Relaxed structures: Ti4MoIr3

One point defect at a time was put into Ti4MoIr3: Ti vacancy; Ir-on-Mo antisite; Ir vacancy (site 1 of 2). The perfect cell has 32 atoms. Its lattice was held, and the atoms relaxed.

A neutral Ti vacancy in Ti4MoIr3 (I4/mmm), 32-atom cell, relaxed in r2SCAN:
31
Lattice="4.4038 4.4038 0 4.4038 -4.4038 0 4.4038 0 -12.316" pbc="T T T"
Ti 8.808 -2.202 -10.804
Ti 6.606 0 -10.807
Ti 11.009 0 -10.801
Ti 8.808 2.202 -10.804
Ir 6.606 -2.19 -9.246
Ir 4.416 0 -9.217
Ir 8.795 0 -9.217
Ir 6.606 2.19 -9.246
Ti 8.808 -2.202 -7.626
Ti 6.606 0 -7.571
Ti 11.009 0 -7.629
Ti 8.808 2.202 -7.626
Mo 6.606 -2.187 -6.138
Ir 4.388 0 -6.144
Ir 8.824 0 -6.144
Mo 6.606 2.187 -6.138
Ti 2.202 0 -4.658
Ti 4.404 -2.202 -4.647
Ti 4.404 2.202 -4.647
Ir 6.606 -2.204 -3.076
Ir 4.419 0 -3.106
Ir 8.792 0 -3.106
Ir 6.606 2.204 -3.076
Ti 2.202 0 -1.589
Ti 6.606 0 -1.606
Ti 4.404 -2.202 -1.547
Ti 4.404 2.202 -1.547
Ir 6.606 -2.197 -0.009
Mo 4.407 0 -0.004
Mo 8.804 0 -0.004
Ir 6.606 2.197 -0.009

A neutral Ti vacancy in Ti4MoIr3 (I4/mmm), 32-atom cell, relaxed in PBEsol:
31
Lattice="4.3756 4.3756 0 4.3756 -4.3756 0 4.3756 0 -12.2359" pbc="T T T"
Ti 8.751 -2.188 -10.734
Ti 6.563 0 -10.74
Ti 10.939 0 -10.728
Ti 8.751 2.188 -10.734
Ir 6.563 -2.176 -9.181
Ir 4.388 0 -9.156
Ir 8.739 0 -9.156
Ir 6.563 2.176 -9.181
Ti 8.751 -2.188 -7.578
Ti 10.939 0 -7.58
Ti 8.751 2.188 -7.578
Ti 6.563 0 -7.528
Mo 6.563 -2.168 -6.094
Ir 4.366 0 -6.097
Ir 8.761 0 -6.097
Mo 6.563 2.168 -6.094
Ti 4.376 -2.188 -4.615
Ti 2.188 0 -4.623
Ti 4.376 2.188 -4.615
Ir 6.563 -2.176 -3.064
Ir 4.401 0 -3.092
Ir 8.725 0 -3.092
Ir 6.563 2.176 -3.064
Ti 2.188 0 -1.582
Ti 6.563 0 -1.583
Ti 4.376 -2.188 -1.538
Ti 4.376 2.188 -1.538
Ir 6.563 -2.183 -0.01
Mo 4.378 0 -0.005
Mo 8.749 0 -0.005
Ir 6.563 2.183 -0.01

A neutral Ir-on-Mo antisite in Ti4MoIr3 (I4/mmm), 32-atom cell, relaxed in r2SCAN:
{"group": "I4/mmm", "cell": {"a": 6.228, "c": 24.632}, "sites": [["Ir", "2a", 0, 0, 0], ["Ir", "4c", 0, 0.5, 0], ["Ir", "4e", 0, 0, 0.1245], ["Ir", "4e", 0, 0, 0.2498], ["Ir", "4e", 0, 0, 0.3739], ["Ir", "8g", 0, 0.5, 0.1233], ["Mo", "2b", 0, 0, 0.5], ["Mo", "4d", 0, 0.5, 0.25], ["Ti", "16m", 0.2481, 0.2481, 0.4377], ["Ti", "16m", 0.2498, 0.2498, 0.1881]]}

A neutral Ir-on-Mo antisite in Ti4MoIr3 (I4/mmm), 32-atom cell, relaxed in PBEsol:
{"group": "I4/mmm", "cell": {"a": 6.188, "c": 24.472}, "sites": [["Ir", "2a", 0, 0, 0], ["Ir", "4c", 0, 0.5, 0], ["Ir", "4e", 0, 0, 0.1243], ["Ir", "4e", 0, 0, 0.2499], ["Ir", "4e", 0, 0, 0.3741], ["Ir", "8g", 0, 0.5, 0.1237], ["Mo", "2b", 0, 0, 0.5], ["Mo", "4d", 0, 0.5, 0.25], ["Ti", "16m", 0.2479, 0.2479, 0.4377], ["Ti", "16m", 0.2497, 0.2497, 0.1881]]}

A neutral Ir vacancy (site 1 of 2) in Ti4MoIr3 (I4/mmm), 32-atom cell, relaxed in r2SCAN:
{"group": "I4/mmm", "cell": {"a": 6.228, "c": 24.632}, "sites": [["Ir", "2b", 0, 0, 0.5], ["Ir", "4d", 0, 0.5, 0.25], ["Ir", "4e", 0, 0, 0.1249], ["Ir", "4e", 0, 0, 0.3774], ["Ir", "8g", 0, 0.5, 0.1258], ["Mo", "4c", 0, 0.5, 0], ["Mo", "4e", 0, 0, 0.2507], ["Ti", "16m", 0.2437, 0.2437, 0.0601], ["Ti", "16m", 0.2494, 0.2494, 0.312]]}

A neutral Ir vacancy (site 1 of 2) in Ti4MoIr3 (I4/mmm), 32-atom cell, relaxed in PBEsol:
{"group": "I4/mmm", "cell": {"a": 6.188, "c": 24.472}, "sites": [["Ir", "2b", 0, 0, 0.5], ["Ir", "4d", 0, 0.5, 0.25], ["Ir", "4e", 0, 0, 0.125], ["Ir", "4e", 0, 0, 0.3776], ["Ir", "8g", 0, 0.5, 0.1256], ["Mo", "4c", 0, 0.5, 0], ["Mo", "4e", 0, 0, 0.2508], ["Ti", "16m", 0.2439, 0.2439, 0.0602], ["Ti", "16m", 0.2494, 0.2494, 0.312]]}
